Hf3TiCr2Ir2 (I4mm)

Hf3TiCr2Ir2 was built from Hf2CrPt (P4/mmm) by replacing Pt by Ir, then replacing 25% of the Hf by Ti in an ordered pattern.

Structure relaxed by r2SCAN in a DFT program. Relaxed separately: PBEsol and the machine-learned potential MACE-MPA-0.

Computing times, on virtual CPUs of a shared AMD EPYC server
Method | k-points | One run
r2SCAN | 9×9×9 | 3 min on 2 CPUs
PBEsol | 9×9×9 | 99 s on 2 CPUs
r2SCAN (second run) | 9×9×9 | 3.2 min on 1 CPU
MACE-MPA-0 | n/a | under 1 s on 1 CPU
PBEsol+DMFT (w2dynamics) | 8×8×8 | not given
One run is the wall time to compute the 8-atom cell from scratch, at fixed geometry with those k-points, plus any analysis of its bands, orbitals and charges, which differs between methods. DMFT's k-points and times are for primitive cells, which can have fewer atoms, and one run covers its bands and all the iterations of its loop.

r2SCAN tends to overstate a metal's moments. The density of states is a broadened average over interpolated bands, and can be 20% or more from the value at the Fermi level itself. The spins were started parallel, and another order may lie lower.

data_Hf3TiCr2Ir2
_symmetry_space_group_name_H-M 'I4mm'
_symmetry_Int_Tables_number 107
_cell_length_a 4.511
_cell_length_b 4.511
_cell_length_c 12.904
_cell_angle_alpha 90
_cell_angle_beta 90
_cell_angle_gamma 90
loop_
_atom_site_label
_atom_site_fract_x
_atom_site_fract_y
_atom_site_fract_z
Cr1 0 0.5 0.0028
Ti1 0 0 0.1216
Hf1 0 0 0.6235
Hf2 0 0 0.3751
Hf3 0 0 0.8789
Ir1 0 0.5 0.2477

At 0 K, MACE-MPA-0 finds no imaginary vibration in a supercell of 64 atoms. Its r2SCAN energy of mixing from Hf2CrIr and Ti2CrIr in the P4/mmm structure is +13 meV/atom.

Property | Method and value
Formation energy (eV/atom) | PBEsol gives −0.436, MACE-MPA-0 gives −0.454
Spin moment per atom (μB) | PBEsol gives 0.17
Volume per atom (Å³) | PBEsol gives 15.83, MACE-MPA-0 gives 16.42
Bulk modulus (GPa) | PBEsol gives 185, MACE-MPA-0 gives 154
Density of states within 0.4 eV of E_F (states/eV per atom) | PBEsol gives 0.82
Shear modulus (GPa) | PBEsol gives 75, MACE-MPA-0 gives 61

The hybrid HSE12s in a DFT program has no result, as its electronic state failed the program's own checks. Dynamical mean-field theory (PBEsol+DMFT in w2dynamics; U = 4.5 eV and J = 0.7 eV on Cr d; U = 3.7 eV and J = 0.57 eV on Ti d) describes the paramagnet at 600 K. Such results depend on U and J. The paramagnet is a Fermi liquid. It has a mass enhancement of 1.5 and unscreened d moments of up to 0.8 μB.